Computed properties of BaPbAg2Te2F2 (P4mm)

This crystal was derived from BaSrAg2Te2F2 (P4mm) by replacing Sr by Pb.

Structure relaxed by r2SCAN in the program VASP. Also run on that structure: G0W0@PBEsol (VASP). Relaxed separately: PBEsol (GPAW).

Computing times, on virtual CPUs of a shared Intel Xeon server
Method | k-points | One run
r2SCAN (VASP) | 8×8×4 | not given
r2SCAN (GPAW) | 8×8×4 | 2.8 min on 8 CPUs
PBEsol (GPAW) | 8×8×4 | 3.8 min on 2 CPUs
mTASK (VASP) | 8×8×4 | not given
CAM-B3LYP (VASP) | 5×5×2 | not given
HSE06 (VASP) | 5×5×2 | not given
G0W0@PBEsol (VASP) | 3×3×2 | not given
evGW0@r2SCAN (VASP) | 3×3×1 | not given
One run is the wall time to compute the 8-atom cell from scratch, at fixed geometry with those k-points, plus any analysis of its bands, orbitals and charges, which differs between methods.

The G0W0@PBEsol gap is rough, as its basis and k-mesh aren't fully converged. Spin-orbit coupling is left out of the properties listed below, though the crystal holds Pb and Te.

The crystal is tetragonal (P4mm). Its primitive cell in extended XYZ format, in Å:
8
Lattice="4.4089 0 0 0 4.4089 0 0 0 9.8489" pbc="T T T"
F 2.204 0 5.03
F 0 2.204 5.03
Pb 2.204 2.204 6.512
Ag 2.204 0 9.843
Ag 0 2.204 9.843
Te 0 0 7.903
Te 2.204 2.204 1.827
Ba 0 0 3.638

At 0 K, the machine-learned potential PET-MAD-S 1.6 finds it unstable, with imaginary vibration at the zone centre (down to 49i cm⁻¹).

Property | r2SCAN | G0W0@PBEsol | PBEsol
Band gap (eV) | 1.42 | 1.56 | 1.18
Formation energy (eV/atom) | −1.653 | n/a | −1.450
Volume per atom (Å³) | 23.93 | n/a | 22.91
Harmonic-mean electron mass (m_e) | 0.874 | n/a | 1.849
Harmonic-mean hole mass (m_e) | n/a | n/a | 1.02

In r2SCAN the valence edge is mainly Te p and Ag d. The self-consistent evGW0@r2SCAN in the program VASP gives a band gap of 1.69 eV. CAM-B3LYP typically makes a semiconductor's gap 2.5 eV too wide. The hybrid CAM-B3LYP in the program VASP disagrees on the band gap, giving 4.15 eV. mTASK in the program VASP disagrees on the band gap, giving 2.13 eV.